Relaxed structures: La2YO3

In La2YO3, a fraction x of the Y atoms was replaced by Bi. Every composition used one cell of 12 atoms with 2 of these sites, and the atoms and the lattice relaxed.

La2YO3 (C2/m), relaxed in PBEsol:
{"group": "C2/m", "cell": {"a": 6.039, "b": 3.487, "c": 8.805, "beta": 90.0}, "sites": [["La", "4i", 0.1667, 0.5, 0.6703], ["O", "2c", 0, 0, 0.5], ["O", "4i", 0.1667, 0.5, 0.1358], ["Y", "2a", 0, 0, 0]]}

La2YO3 (C2/m), relaxed in r2SCAN:
{"group": "C2/m", "cell": {"a": 6.084, "b": 3.514, "c": 8.963, "beta": 90.0}, "sites": [["La", "4i", 0.1667, 0.5, 0.6702], ["O", "2c", 0, 0, 0.5], ["O", "4i", 0.1667, 0.5, 0.1314], ["Y", "2a", 0, 0, 0]]}

La2YO3 (C2/m), relaxed in HSE06:
{"group": "C2/m", "cell": {"a": 6.061, "b": 3.501, "c": 8.929, "beta": 90.01}, "sites": [["La", "4i", 0.1667, 0.5, 0.6702], ["O", "2c", 0, 0, 0.5], ["O", "4i", 0.1667, 0.5, 0.1313], ["Y", "2a", 0, 0, 0]]}

La2YO3 (C2/m), relaxed in HSE12:
{"group": "C2/m", "cell": {"a": 6.053, "b": 3.496, "c": 8.935, "beta": 90.01}, "sites": [["La", "4i", 0.1667, 0.5, 0.6704], ["O", "2c", 0, 0, 0.5], ["O", "4i", 0.1667, 0.5, 0.1304], ["Y", "2a", 0, 0, 0]]}

La2BiO3 (C2/m), relaxed in PBEsol:
{"group": "C2/m", "cell": {"a": 6.438, "b": 3.707, "c": 11.217, "beta": 91.6}, "sites": [["Bi", "2a", 0, 0, 0], ["La", "4i", 0.1726, 0.5, 0.6409], ["O", "2c", 0, 0, 0.5], ["O", "4i", 0.1571, 0.5, 0.2938]]}

La2BiO3 (C2/m), relaxed in r2SCAN:
{"group": "C2/m", "cell": {"a": 6.472, "b": 3.745, "c": 11.654, "beta": 96.95}, "sites": [["Bi", "2a", 0, 0, 0], ["La", "4i", 0.1971, 0.5, 0.6384], ["O", "2c", 0, 0, 0.5], ["O", "4i", 0.1225, 0.5, 0.298]]}
